Relaxed structures: SnGe3Si6

Biaxial strain was applied to SnGe3Si6 in the (0001) plane. Positive strain is tensile. Indices refer to the conventional cell of the ordered crystal (R3m). The atoms and the rest of the lattice relaxed, so that the only stress is the imposed one.

SnGe3Si6 (R3m), relaxed in LDA (VASP):
{"group": "R3m", "cell": {"a": 3.953, "c": 48.531}, "sites": [["Ge", "3a", 0, 0, 0.2962], ["Ge", "3a", 0, 0, 0.5009], ["Ge", "3a", 0, 0, 0.6468], ["Si", "3a", 0, 0, 0.0552], ["Si", "3a", 0, 0, 0.1032], ["Si", "3a", 0, 0, 0.2468], ["Si", "3a", 0, 0, 0.4514], ["Si", "3a", 0, 0, 0.8503], ["Si", "3a", 0, 0, 0.8986], ["Sn", "3a", 0, 0, 0.7007]]}

SnGe3Si6 (R3m), relaxed in r2SCAN+SOC (our DFT code):
{"group": "R3m", "cell": {"a": 3.974, "c": 48.761}, "sites": [["Ge", "3a", 0, 0, 0.2964], ["Ge", "3a", 0, 0, 0.5008], ["Ge", "3a", 0, 0, 0.6469], ["Si", "3a", 0, 0, 0.0549], ["Si", "3a", 0, 0, 0.103], ["Si", "3a", 0, 0, 0.247], ["Si", "3a", 0, 0, 0.4514], ["Si", "3a", 0, 0, 0.8503], ["Si", "3a", 0, 0, 0.8986], ["Sn", "3a", 0, 0, 0.7009]]}

SnGe3Si6 (R3m), relaxed in r2SCAN0 (our DFT code):
{"group": "R3m", "cell": {"a": 3.954, "c": 48.564}, "sites": [["Ge", "3a", 0, 0, 0.2965], ["Ge", "3a", 0, 0, 0.5008], ["Ge", "3a", 0, 0, 0.6469], ["Si", "3a", 0, 0, 0.0547], ["Si", "3a", 0, 0, 0.1029], ["Si", "3a", 0, 0, 0.2471], ["Si", "3a", 0, 0, 0.4514], ["Si", "3a", 0, 0, 0.8503], ["Si", "3a", 0, 0, 0.8986], ["Sn", "3a", 0, 0, 0.7008]]}

SnGe3Si6 (R3m), relaxed in HSE06 (our DFT code):
{"group": "R3m", "cell": {"a": 3.973, "c": 48.784}, "sites": [["Ge", "3a", 0, 0, 0.2964], ["Ge", "3a", 0, 0, 0.5008], ["Ge", "3a", 0, 0, 0.6469], ["Si", "3a", 0, 0, 0.0549], ["Si", "3a", 0, 0, 0.1029], ["Si", "3a", 0, 0, 0.247], ["Si", "3a", 0, 0, 0.4513], ["Si", "3a", 0, 0, 0.8503], ["Si", "3a", 0, 0, 0.8986], ["Sn", "3a", 0, 0, 0.7009]]}

SnGe3Si6 (R3m), -1.2% biaxial strain in the (0001) plane, relaxed in r2SCAN (our DFT code):
{"group": "R3m", "cell": {"a": 3.926, "c": 48.996}, "sites": [["Ge", "3a", 0, 0, 0.353], ["Ge", "3a", 0, 0, 0.4993], ["Ge", "3a", 0, 0, 0.7038], ["Si", "3a", 0, 0, 0.1016], ["Si", "3a", 0, 0, 0.1496], ["Si", "3a", 0, 0, 0.5484], ["Si", "3a", 0, 0, 0.7529], ["Si", "3a", 0, 0, 0.8971], ["Si", "3a", 0, 0, 0.9449], ["Sn", "3a", 0, 0, 0.2994]]}

SnGe3Si6 (R3m), -1.2% biaxial strain in the (0001) plane, relaxed in PBEsol (our DFT code):
{"group": "R3m", "cell": {"a": 3.919, "c": 48.966}, "sites": [["Ge", "3a", 0, 0, 0.3532], ["Ge", "3a", 0, 0, 0.4992], ["Ge", "3a", 0, 0, 0.7041], ["Si", "3a", 0, 0, 0.1016], ["Si", "3a", 0, 0, 0.1496], ["Si", "3a", 0, 0, 0.5483], ["Si", "3a", 0, 0, 0.7531], ["Si", "3a", 0, 0, 0.8968], ["Si", "3a", 0, 0, 0.9445], ["Sn", "3a", 0, 0, 0.2996]]}

SnGe3Si6 (R3m), -1.2% biaxial strain in the (0001) plane, relaxed in LDA (VASP):
{"group": "R3m", "cell": {"a": 3.905, "c": 48.833}, "sites": [["Ge", "3a", 0, 0, 0.2959], ["Ge", "3a", 0, 0, 0.5008], ["Ge", "3a", 0, 0, 0.6468], ["Si", "3a", 0, 0, 0.0556], ["Si", "3a", 0, 0, 0.1033], ["Si", "3a", 0, 0, 0.2468], ["Si", "3a", 0, 0, 0.4517], ["Si", "3a", 0, 0, 0.8505], ["Si", "3a", 0, 0, 0.8984], ["Sn", "3a", 0, 0, 0.7003]]}

SnGe3Si6 (R3m), -1.2% biaxial strain in the (0001) plane, relaxed in r2SCAN+SOC (our DFT code):
{"group": "R3m", "cell": {"a": 3.926, "c": 48.994}, "sites": [["Ge", "3a", 0, 0, 0.2962], ["Ge", "3a", 0, 0, 0.5007], ["Ge", "3a", 0, 0, 0.647], ["Si", "3a", 0, 0, 0.0551], ["Si", "3a", 0, 0, 0.1029], ["Si", "3a", 0, 0, 0.2471], ["Si", "3a", 0, 0, 0.4516], ["Si", "3a", 0, 0, 0.8504], ["Si", "3a", 0, 0, 0.8984], ["Sn", "3a", 0, 0, 0.7006]]}

SnGe3Si6 (R3m), -1.2% biaxial strain in the (0001) plane, relaxed in r2SCAN0 (our DFT code):
{"group": "R3m", "cell": {"a": 3.907, "c": 48.798}, "sites": [["Ge", "3a", 0, 0, 0.353], ["Ge", "3a", 0, 0, 0.4993], ["Ge", "3a", 0, 0, 0.7037], ["Si", "3a", 0, 0, 0.1015], ["Si", "3a", 0, 0, 0.1496], ["Si", "3a", 0, 0, 0.5485], ["Si", "3a", 0, 0, 0.7527], ["Si", "3a", 0, 0, 0.8972], ["Si", "3a", 0, 0, 0.945], ["Sn", "3a", 0, 0, 0.2995]]}

SnGe3Si6 (R3m), -1.2% biaxial strain in the (0001) plane, relaxed in HSE06 (our DFT code):
{"group": "R3m", "cell": {"a": 3.925, "c": 49.019}, "sites": [["Ge", "3a", 0, 0, 0.3529], ["Ge", "3a", 0, 0, 0.4993], ["Ge", "3a", 0, 0, 0.7038], ["Si", "3a", 0, 0, 0.1016], ["Si", "3a", 0, 0, 0.1496], ["Si", "3a", 0, 0, 0.5485], ["Si", "3a", 0, 0, 0.7529], ["Si", "3a", 0, 0, 0.8971], ["Si", "3a", 0, 0, 0.9449], ["Sn", "3a", 0, 0, 0.2993]]}

SnGe3Si6 (R3m), +1.2% biaxial strain in the (0001) plane, relaxed in r2SCAN (our DFT code):
{"group": "R3m", "cell": {"a": 4.022, "c": 48.548}, "sites": [["Ge", "3a", 0, 0, 0.2965], ["Ge", "3a", 0, 0, 0.5009], ["Ge", "3a", 0, 0, 0.6468], ["Si", "3a", 0, 0, 0.0547], ["Si", "3a", 0, 0, 0.103], ["Si", "3a", 0, 0, 0.2469], ["Si", "3a", 0, 0, 0.4513], ["Si", "3a", 0, 0, 0.8502], ["Si", "3a", 0, 0, 0.8987], ["Sn", "3a", 0, 0, 0.7011]]}

SnGe3Si6 (R3m), +1.2% biaxial strain in the (0001) plane, relaxed in PBEsol (our DFT code):
{"group": "R3m", "cell": {"a": 4.014, "c": 48.425}, "sites": [["Ge", "3a", 0, 0, 0.3533], ["Ge", "3a", 0, 0, 0.499], ["Ge", "3a", 0, 0, 0.7035], ["Si", "3a", 0, 0, 0.1013], ["Si", "3a", 0, 0, 0.1499], ["Si", "3a", 0, 0, 0.5488], ["Si", "3a", 0, 0, 0.7532], ["Si", "3a", 0, 0, 0.8969], ["Si", "3a", 0, 0, 0.9453], ["Sn", "3a", 0, 0, 0.2989]]}

SnGe3Si6 (R3m), +1.2% biaxial strain in the (0001) plane, relaxed in LDA (VASP):
{"group": "R3m", "cell": {"a": 4.0, "c": 48.277}, "sites": [["Ge", "3a", 0, 0, 0.3533], ["Ge", "3a", 0, 0, 0.499], ["Ge", "3a", 0, 0, 0.7035], ["Si", "3a", 0, 0, 0.1013], ["Si", "3a", 0, 0, 0.1498], ["Si", "3a", 0, 0, 0.5488], ["Si", "3a", 0, 0, 0.7532], ["Si", "3a", 0, 0, 0.8969], ["Si", "3a", 0, 0, 0.9452], ["Sn", "3a", 0, 0, 0.299]]}

SnGe3Si6 (R3m), +1.2% biaxial strain in the (0001) plane, relaxed in r2SCAN+SOC (our DFT code):
{"group": "R3m", "cell": {"a": 4.021, "c": 48.544}, "sites": [["Ge", "3a", 0, 0, 0.3532], ["Ge", "3a", 0, 0, 0.4991], ["Ge", "3a", 0, 0, 0.7035], ["Si", "3a", 0, 0, 0.1013], ["Si", "3a", 0, 0, 0.1498], ["Si", "3a", 0, 0, 0.5488], ["Si", "3a", 0, 0, 0.7531], ["Si", "3a", 0, 0, 0.897], ["Si", "3a", 0, 0, 0.9453], ["Sn", "3a", 0, 0, 0.2989]]}

SnGe3Si6 (R3m), +1.2% biaxial strain in the (0001) plane, relaxed in r2SCAN0 (our DFT code):
{"group": "R3m", "cell": {"a": 4.002, "c": 48.343}, "sites": [["Ge", "3a", 0, 0, 0.2966], ["Ge", "3a", 0, 0, 0.5009], ["Ge", "3a", 0, 0, 0.6468], ["Si", "3a", 0, 0, 0.0545], ["Si", "3a", 0, 0, 0.1029], ["Si", "3a", 0, 0, 0.247], ["Si", "3a", 0, 0, 0.4512], ["Si", "3a", 0, 0, 0.8501], ["Si", "3a", 0, 0, 0.8987], ["Sn", "3a", 0, 0, 0.701]]}

SnGe3Si6 (R3m), +1.2% biaxial strain in the (0001) plane, relaxed in HSE06 (our DFT code):
{"group": "R3m", "cell": {"a": 4.021, "c": 48.563}, "sites": [["Ge", "3a", 0, 0, 0.3531], ["Ge", "3a", 0, 0, 0.4991], ["Ge", "3a", 0, 0, 0.7035], ["Si", "3a", 0, 0, 0.1013], ["Si", "3a", 0, 0, 0.1498], ["Si", "3a", 0, 0, 0.5488], ["Si", "3a", 0, 0, 0.7531], ["Si", "3a", 0, 0, 0.897], ["Si", "3a", 0, 0, 0.9453], ["Sn", "3a", 0, 0, 0.2988]]}

SnGe3Si6 (R3m), +2.4% biaxial strain in the (0001) plane, relaxed in r2SCAN (our DFT code):
{"group": "R3m", "cell": {"a": 4.069, "c": 48.343}, "sites": [["Ge", "3a", 0, 0, 0.3533], ["Ge", "3a", 0, 0, 0.499], ["Ge", "3a", 0, 0, 0.7033], ["Si", "3a", 0, 0, 0.1012], ["Si", "3a", 0, 0, 0.15], ["Si", "3a", 0, 0, 0.5489], ["Si", "3a", 0, 0, 0.7532], ["Si", "3a", 0, 0, 0.897], ["Si", "3a", 0, 0, 0.9455], ["Sn", "3a", 0, 0, 0.2987]]}

SnGe3Si6 (R3m), +2.4% biaxial strain in the (0001) plane, relaxed in PBEsol (our DFT code):
{"group": "R3m", "cell": {"a": 4.061, "c": 48.178}, "sites": [["Ge", "3a", 0, 0, 0.2966], ["Ge", "3a", 0, 0, 0.5012], ["Ge", "3a", 0, 0, 0.6465], ["Si", "3a", 0, 0, 0.0546], ["Si", "3a", 0, 0, 0.1033], ["Si", "3a", 0, 0, 0.2466], ["Si", "3a", 0, 0, 0.4511], ["Si", "3a", 0, 0, 0.85], ["Si", "3a", 0, 0, 0.8988], ["Sn", "3a", 0, 0, 0.7012]]}

SnGe3Si6 (R3m), +2.4% biaxial strain in the (0001) plane, relaxed in LDA (VASP):
{"group": "R3m", "cell": {"a": 4.048, "c": 48.012}, "sites": [["Ge", "3a", 0, 0, 0.2965], ["Ge", "3a", 0, 0, 0.5012], ["Ge", "3a", 0, 0, 0.6465], ["Si", "3a", 0, 0, 0.0547], ["Si", "3a", 0, 0, 0.1033], ["Si", "3a", 0, 0, 0.2465], ["Si", "3a", 0, 0, 0.4512], ["Si", "3a", 0, 0, 0.8501], ["Si", "3a", 0, 0, 0.8989], ["Sn", "3a", 0, 0, 0.7011]]}

SnGe3Si6 (R3m), +2.4% biaxial strain in the (0001) plane, relaxed in r2SCAN+SOC (our DFT code):
{"group": "R3m", "cell": {"a": 4.069, "c": 48.339}, "sites": [["Ge", "3a", 0, 0, 0.2967], ["Ge", "3a", 0, 0, 0.501], ["Ge", "3a", 0, 0, 0.6467], ["Si", "3a", 0, 0, 0.0544], ["Si", "3a", 0, 0, 0.103], ["Si", "3a", 0, 0, 0.2468], ["Si", "3a", 0, 0, 0.4511], ["Si", "3a", 0, 0, 0.85], ["Si", "3a", 0, 0, 0.8988], ["Sn", "3a", 0, 0, 0.7013]]}

SnGe3Si6 (R3m), +2.4% biaxial strain in the (0001) plane, relaxed in r2SCAN0 (our DFT code):
{"group": "R3m", "cell": {"a": 4.049, "c": 48.138}, "sites": [["Ge", "3a", 0, 0, 0.3532], ["Ge", "3a", 0, 0, 0.499], ["Ge", "3a", 0, 0, 0.7032], ["Si", "3a", 0, 0, 0.1012], ["Si", "3a", 0, 0, 0.15], ["Si", "3a", 0, 0, 0.5489], ["Si", "3a", 0, 0, 0.753], ["Si", "3a", 0, 0, 0.897], ["Si", "3a", 0, 0, 0.9457], ["Sn", "3a", 0, 0, 0.2987]]}

SnGe3Si6 (R3m), +2.4% biaxial strain in the (0001) plane, relaxed in HSE06 (our DFT code):
{"group": "R3m", "cell": {"a": 4.068, "c": 48.357}, "sites": [["Ge", "3a", 0, 0, 0.2967], ["Ge", "3a", 0, 0, 0.501], ["Ge", "3a", 0, 0, 0.6468], ["Si", "3a", 0, 0, 0.0544], ["Si", "3a", 0, 0, 0.103], ["Si", "3a", 0, 0, 0.2468], ["Si", "3a", 0, 0, 0.4511], ["Si", "3a", 0, 0, 0.85], ["Si", "3a", 0, 0, 0.8988], ["Sn", "3a", 0, 0, 0.7014]]}

SnGe3Si6 (R3m), +2.4% biaxial strain in the (0001) plane, other dimensions held, relaxed in r2SCAN (our DFT code):
{"group": "R3m", "cell": {"a": 4.069, "c": 48.766}, "sites": [["Ge", "3a", 0, 0, 0.3532], ["Ge", "3a", 0, 0, 0.4991], ["Ge", "3a", 0, 0, 0.7034], ["Si", "3a", 0, 0, 0.1013], ["Si", "3a", 0, 0, 0.1499], ["Si", "3a", 0, 0, 0.5488], ["Si", "3a", 0, 0, 0.7531], ["Si", "3a", 0, 0, 0.897], ["Si", "3a", 0, 0, 0.9454], ["Sn", "3a", 0, 0, 0.2987]]}

SnGe3Si6 (R3m), +2.4% biaxial strain in the (0001) plane, other dimensions held, relaxed in PBEsol (our DFT code):
{"group": "R3m", "cell": {"a": 4.061, "c": 48.671}, "sites": [["Ge", "3a", 0, 0, 0.2965], ["Ge", "3a", 0, 0, 0.5011], ["Ge", "3a", 0, 0, 0.6466], ["Si", "3a", 0, 0, 0.0547], ["Si", "3a", 0, 0, 0.1031], ["Si", "3a", 0, 0, 0.2467], ["Si", "3a", 0, 0, 0.4512], ["Si", "3a", 0, 0, 0.8501], ["Si", "3a", 0, 0, 0.8987], ["Sn", "3a", 0, 0, 0.7012]]}

SnGe3Si6 (R3m), +2.4% biaxial strain in the (0001) plane, other dimensions held, relaxed in LDA (VASP):
{"group": "R3m", "cell": {"a": 4.048, "c": 48.528}, "sites": [["Ge", "3a", 0, 0, 0.2965], ["Ge", "3a", 0, 0, 0.5011], ["Ge", "3a", 0, 0, 0.6466], ["Si", "3a", 0, 0, 0.0548], ["Si", "3a", 0, 0, 0.1032], ["Si", "3a", 0, 0, 0.2467], ["Si", "3a", 0, 0, 0.4512], ["Si", "3a", 0, 0, 0.8502], ["Si", "3a", 0, 0, 0.8987], ["Sn", "3a", 0, 0, 0.7011]]}

SnGe3Si6 (R3m), +2.4% biaxial strain in the (0001) plane, other dimensions held, relaxed in r2SCAN+SOC (our DFT code):
{"group": "R3m", "cell": {"a": 4.069, "c": 48.761}, "sites": [["Ge", "3a", 0, 0, 0.2966], ["Ge", "3a", 0, 0, 0.5009], ["Ge", "3a", 0, 0, 0.6468], ["Si", "3a", 0, 0, 0.0545], ["Si", "3a", 0, 0, 0.103], ["Si", "3a", 0, 0, 0.2469], ["Si", "3a", 0, 0, 0.4512], ["Si", "3a", 0, 0, 0.8501], ["Si", "3a", 0, 0, 0.8987], ["Sn", "3a", 0, 0, 0.7013]]}

SnGe3Si6 (R3m), +2.4% biaxial strain in the (0001) plane, other dimensions held, relaxed in r2SCAN0 (our DFT code):
{"group": "R3m", "cell": {"a": 4.049, "c": 48.563}, "sites": [["Ge", "3a", 0, 0, 0.3532], ["Ge", "3a", 0, 0, 0.4991], ["Ge", "3a", 0, 0, 0.7033], ["Si", "3a", 0, 0, 0.1013], ["Si", "3a", 0, 0, 0.1499], ["Si", "3a", 0, 0, 0.5488], ["Si", "3a", 0, 0, 0.753], ["Si", "3a", 0, 0, 0.8971], ["Si", "3a", 0, 0, 0.9456], ["Sn", "3a", 0, 0, 0.2988]]}

SnGe3Si6 (R3m), +2.4% biaxial strain in the (0001) plane, other dimensions held, relaxed in HSE06 (our DFT code):
{"group": "R3m", "cell": {"a": 4.068, "c": 48.784}, "sites": [["Ge", "3a", 0, 0, 0.2966], ["Ge", "3a", 0, 0, 0.5009], ["Ge", "3a", 0, 0, 0.6468], ["Si", "3a", 0, 0, 0.0545], ["Si", "3a", 0, 0, 0.1029], ["Si", "3a", 0, 0, 0.2469], ["Si", "3a", 0, 0, 0.4511], ["Si", "3a", 0, 0, 0.8501], ["Si", "3a", 0, 0, 0.8987], ["Sn", "3a", 0, 0, 0.7014]]}
